Relaxed structures: Ta2Nb4C3

A uniaxial stress strained Ta2Nb4C3 along [1-100]. Positive strain is tensile. The atoms and the rest of the lattice relaxed, so that the only stress is the imposed one.

Ta2Nb4C3 (P-3m1), relaxed in rev-vdW-DF2 (CP2K):
{"group": "P-3m1", "cell": {"a": 3.128, "c": 14.932}, "sites": [["C", "1b", 0, 0, 0.5], ["C", "2c", 0, 0, 0.1641], ["Nb", "2d", "1/3", "2/3", 0.2495], ["Nb", "2d", "1/3", "2/3", 0.5842], ["Ta", "2d", "1/3", "2/3", 0.9182]]}

Ta2Nb4C3 (P-3m1), -1.5% uniaxial strain along [1-100], relaxed in PBE (VASP):
{"group": "C2/m", "cell": {"a": 5.341, "b": 3.15, "c": 14.985, "beta": 90.81}, "sites": [["C", "2c", 0, 0, 0.5], ["C", "4i", 0.0028, 0, 0.1655], ["Nb", "4i", 0.1694, 0.5, 0.5835], ["Nb", "4i", 0.1722, 0.5, 0.2496], ["Ta", "4i", 0.1664, 0.5, 0.9177]]}

Ta2Nb4C3 (P-3m1), -1.5% uniaxial strain along [1-100], relaxed in rev-vdW-DF2 (CP2K) (doubtful: the cells may differ in a second way, such as a distortion that only some of them made, so their differences needn't come from the stated change):
{"group": "C2/m", "cell": {"a": 5.339, "b": 3.161, "c": 14.948, "beta": 92.83}, "sites": [["C", "2c", 0, 0, 0.5], ["C", "4i", 0.017, 0, 0.164], ["Nb", "4i", 0.1796, 0.5, 0.5842], ["Nb", "4i", 0.1964, 0.5, 0.2497], ["Ta", "4i", 0.161, 0.5, 0.9181]]}

Ta2Nb4C3 (P-3m1), -0.75% uniaxial strain along [1-100], relaxed in PBE (VASP):
{"group": "C2/m", "cell": {"a": 5.382, "b": 3.139, "c": 14.966, "beta": 90.36}, "sites": [["C", "2c", 0, 0, 0.5], ["C", "4i", 0.0011, 0, 0.1655], ["Nb", "4i", 0.1679, 0.5, 0.5834], ["Nb", "4i", 0.1689, 0.5, 0.2496], ["Ta", "4i", 0.1666, 0.5, 0.9177]]}

Ta2Nb4C3 (P-3m1), -0.75% uniaxial strain along [1-100], relaxed in rev-vdW-DF2 (CP2K):
{"group": "C2/m", "cell": {"a": 5.378, "b": 3.139, "c": 14.949, "beta": 90.61}, "sites": [["C", "2c", 0, 0, 0.5], ["C", "4i", 0.0026, 0, 0.164], ["Nb", "4i", 0.169, 0.5, 0.5842], ["Nb", "4i", 0.1717, 0.5, 0.2495], ["Ta", "4i", 0.1662, 0.5, 0.9183]]}

Ta2Nb4C3 (P-3m1), +0.75% uniaxial strain along [1-100], relaxed in PBE (VASP):
{"group": "C2/m", "cell": {"a": 5.463, "b": 3.123, "c": 14.924, "beta": 90.29}, "sites": [["C", "2c", 0, 0, 0.5], ["C", "4i", 0.0006, 0, 0.1655], ["Nb", "4i", 0.1652, 0.5, 0.7505], ["Nb", "4i", 0.1657, 0.5, 0.4166], ["Ta", "4i", 0.1664, 0.5, 0.0824]]}

Ta2Nb4C3 (P-3m1), +0.75% uniaxial strain along [1-100], relaxed in rev-vdW-DF2 (CP2K):
{"group": "C2/m", "cell": {"a": 5.459, "b": 3.119, "c": 14.911, "beta": 90.41}, "sites": [["C", "2c", 0, 0, 0.5], ["C", "4i", 0.0012, 0, 0.1641], ["Nb", "4i", 0.1639, 0.5, 0.7506], ["Nb", "4i", 0.1652, 0.5, 0.4159], ["Ta", "4i", 0.1665, 0.5, 0.0818]]}

Ta2Nb4C3 (P-3m1), +1.5% uniaxial strain along [1-100], relaxed in PBE (VASP):
{"group": "C2/m", "cell": {"a": 5.504, "b": 3.115, "c": 14.9, "beta": 90.55}, "sites": [["C", "2c", 0, 0, 0.5], ["C", "4i", 0.0011, 0, 0.1655], ["Nb", "4i", 0.1637, 0.5, 0.7505], ["Nb", "4i", 0.1648, 0.5, 0.4167], ["Ta", "4i", 0.1661, 0.5, 0.0824]]}

Ta2Nb4C3 (P-3m1), +1.5% uniaxial strain along [1-100], relaxed in rev-vdW-DF2 (CP2K):
{"group": "C2/m", "cell": {"a": 5.499, "b": 3.11, "c": 14.889, "beta": 90.72}, "sites": [["C", "2c", 0, 0, 0.5], ["C", "4i", 0.0018, 0, 0.1641], ["Nb", "4i", 0.1622, 0.5, 0.7506], ["Nb", "4i", 0.1641, 0.5, 0.4159], ["Ta", "4i", 0.1661, 0.5, 0.0818]]}

Ta2Nb4C3 (P-3m1), +1.5% uniaxial strain along [1-100], other dimensions held, relaxed in PBE (VASP):
{"group": "C2/m", "cell": {"a": 5.504, "b": 3.131, "c": 14.945, "beta": 90.0}, "sites": [["C", "2c", 0, 0, 0.5], ["C", "4i", 0.0001, 0, 0.1654], ["Nb", "4i", 0.1664, 0.5, 0.7508], ["Nb", "4i", 0.1666, 0.5, 0.4169], ["Ta", "4i", 0.1668, 0.5, 0.0825]]}

Ta2Nb4C3 (P-3m1), +1.5% uniaxial strain along [1-100], other dimensions held, relaxed in rev-vdW-DF2 (CP2K):
{"group": "C2/m", "cell": {"a": 5.499, "b": 3.128, "c": 14.932, "beta": 90.0}, "sites": [["C", "2c", 0, 0, 0.5], ["C", "4i", 0, 0, 0.164], ["Nb", "4i", 0.1664, 0.5, 0.7508], ["Nb", "4i", 0.1665, 0.5, 0.4161], ["Ta", "4i", 0.1665, 0.5, 0.082]]}
